TiTaRu2Al4 (P-4m2)

The starting structure is that of TiTaAl6 (P4/mmm), with 1/3 of the Al replaced by Ru in one ordered arrangement.

Method
Structure relaxed by PBE in the program GPAW. Relaxed separately: the machine-learned potential PET-OMAD-S.

Computing times, on virtual CPUs of a shared server
Method | k-points | One run
PBE (GPAW) | 9×9×6 | 2.2 min on 2 CPUs
LAK (VASP) | 9×9×6 | not given
PET-OMAD-S | n/a | under 1 s on 1 CPU
One run is the wall time to compute the 8-atom cell from scratch, at fixed geometry with those k-points, plus any analysis of its bands, orbitals and charges, which differs between methods.

A machine-learned potential finds that this structure, once disturbed, distorts and gains at least 27 meV per atom. The density of states is a broadened average over interpolated bands, and can be 20% or more from the value at the Fermi level itself.

Structure
The crystal is tetragonal (P-4m2). Its primitive cell in fractional coordinates:
a, b, c = 4.384, 4.384, 6.255 Å; α, β, γ = 90°, 90°, 90°
Al 0.5 0.5 0
Al 0 0 0.5
Al 0.5 0 0.2578
Al 0 0.5 0.7422
Ti 0.5 0.5 0.5
Ru 0 0.5 0.2508
Ru 0.5 0 0.7492
Ta 0 0 0

Properties
Property | PBE | PET-OMAD-S
Formation energy (eV/atom) | −0.402 | −0.430
Volume per atom (Å³) | 15.03 | 14.61
Density of states at E_F (states/eV per atom) | 0.82 | n/a

It has no band gap in PBE, and the states at the Fermi level are mainly Ru d and Ti d.

Stability
At 0 K, PET-OMAD-S finds it unstable, with imaginary vibration at the zone centre (down to 40i cm⁻¹).